Relaxed structures: BaSnO3

One point defect at a time was put into BaSnO3: O vacancy; Ba vacancy. The perfect cell has 40 atoms. Its lattice was held, and the atoms relaxed.

A neutral O vacancy in BaSnO3 (R-3), 40-atom cell, relaxed in r2SCAN:
39
Lattice="5.6903 3.2853 -5.7693 5.6903 -3.2853 5.7693 0 -6.5706 -5.7693" pbc="T T T"
Ba 5.458 -3.38 -9.355
O 5.942 -1.444 -7.184
O 4.09 -3.802 -7.003
O 6.895 -4.215 -6.816
Sn 5.755 0.199 -6.122
Sn 2.838 -5.005 -5.89
Sn 8.575 -4.891 -5.739
Sn 5.575 -3.268 -5.451
O 7.292 0.292 -4.707
O 2.128 -6.57 -4.646
O 4.439 -4.856 -4.575
O 1.855 -3.565 -4.641
O 4.504 0.808 -4.609
O 10.248 -4.518 -4.501
O 8.419 -6.663 -4.449
O 7.417 -4.091 -4.246
Ba 8.434 -1.802 -3.707
Ba 5.982 -6.494 -3.474
Ba 2.929 -1.513 -3.441
Ba 2.713 -5.099 -2.314
Ba 5.915 0.225 -2.062
Ba 8.732 -4.87 -1.987
O 9.727 -2.489 -1.406
O 1.245 -1.741 -1.274
O 6.789 -7.912 -1.166
O 6.29 -4.994 -1.173
O 3.871 -3.027 -1.165
O 6.834 -2.015 -1.248
O 3.535 -0.106 -1.167
O 8.702 0.067 -1.246
O 4.095 -6.931 -1.129
Sn 5.643 -3.312 -0.133
Sn 8.49 -1.666 0.035
Sn 5.762 -6.559 0.125
Sn 2.88 -1.626 0.089
O 7.311 -2.96 1.128
O 5.131 -4.863 1.183
O 4.602 -1.962 1.162
Ba 5.392 -3.201 3.464

A neutral O vacancy in BaSnO3 (R-3), 40-atom cell, relaxed in PBEsol:
39
Lattice="5.687 3.2834 -5.7102 5.687 -3.2834 5.7102 0 -6.5668 -5.7102" pbc="T T T"
Ba 5.445 -3.386 -9.265
O 5.94 -1.467 -7.111
O 4.101 -3.806 -6.961
O 6.901 -4.204 -6.78
Sn 5.748 0.19 -6.056
Sn 2.84 -4.999 -5.835
Sn 8.576 -4.886 -5.691
Sn 5.579 -3.252 -5.401
O 2.115 -6.559 -4.581
O 1.865 -3.551 -4.578
O 7.28 0.288 -4.625
O 4.432 -4.847 -4.504
O 4.498 0.802 -4.533
O 8.414 -6.649 -4.382
O 10.243 -4.519 -4.437
O 7.414 -4.078 -4.193
Ba 8.425 -1.801 -3.656
Ba 5.978 -6.477 -3.438
Ba 2.938 -1.511 -3.398
Ba 2.704 -5.106 -2.295
Ba 8.733 -4.879 -1.975
Ba 5.917 0.24 -2.041
O 9.71 -2.509 -1.404
O 1.238 -1.737 -1.273
O 8.7 0.055 -1.255
O 6.785 -7.907 -1.177
O 6.301 -4.989 -1.179
O 3.851 -3.035 -1.167
O 6.82 -1.995 -1.248
O 3.543 -0.112 -1.169
O 4.107 -6.928 -1.148
Sn 5.634 -3.308 -0.138
Sn 8.479 -1.669 0.044
Sn 5.763 -6.552 0.128
Sn 2.875 -1.626 0.101
O 7.301 -2.968 1.14
O 5.109 -4.857 1.184
O 4.606 -1.953 1.171
Ba 5.391 -3.198 3.426

A neutral Ba vacancy in BaSnO3 (R-3), 40-atom cell, spin-polarized, relaxed in r2SCAN:
{"group": "R3", "cell": {"a": 11.381, "c": 17.308}, "sites": [["Ba", "3a", 0, 0, 0.8751], ["Ba", "9b", 0.0075, 0.5034, 0.1325], ["Ba", "9b", 0.0517, 0.5237, 0.8635], ["O", "9b", 0.0002, 0.7898, 0.9295], ["O", "9b", 0.0108, 0.7063, 0.0691], ["O", "9b", 0.0151, 0.8481, 0.6011], ["O", "9b", 0.0388, 0.1626, 0.7371], ["O", "9b", 0.0445, 0.3628, 0.6007], ["O", "9b", 0.13, 0.4604, 0.7297], ["O", "9b", 0.1645, 0.1018, 0.263], ["O", "9b", 0.1721, 0.0434, 0.4049], ["Sn", "3a", 0, 0, 0.3407], ["Sn", "3a", 0, 0, 0.6609], ["Sn", "9b", 0.0006, 0.4977, 0.6619], ["Sn", "9b", 0.0078, 0.5154, 0.3386]]}

A neutral Ba vacancy in BaSnO3 (R-3), 40-atom cell, spin-polarized, relaxed in PBEsol:
{"group": "R3", "cell": {"a": 11.374, "c": 17.131}, "sites": [["Ba", "3a", 0, 0, 0.8704], ["Ba", "9b", 0.0124, 0.5058, 0.133], ["Ba", "9b", 0.0556, 0.5256, 0.8638], ["O", "9b", 0.0076, 0.7046, 0.0688], ["O", "9b", 0.0181, 0.8485, 0.599], ["O", "9b", 0.0315, 0.1597, 0.7348], ["O", "9b", 0.0438, 0.3629, 0.5956], ["O", "9b", 0.1262, 0.458, 0.7352], ["O", "9b", 0.1273, 0.6675, 0.5951], ["O", "9b", 0.1647, 0.0996, 0.265], ["O", "9b", 0.1732, 0.0494, 0.4087], ["Sn", "3a", 0, 0, 0.3435], ["Sn", "3a", 0, 0, 0.6577], ["Sn", "9b", 0.0035, 0.5074, 0.3385], ["Sn", "9b", 0.006, 0.4979, 0.6623]]}
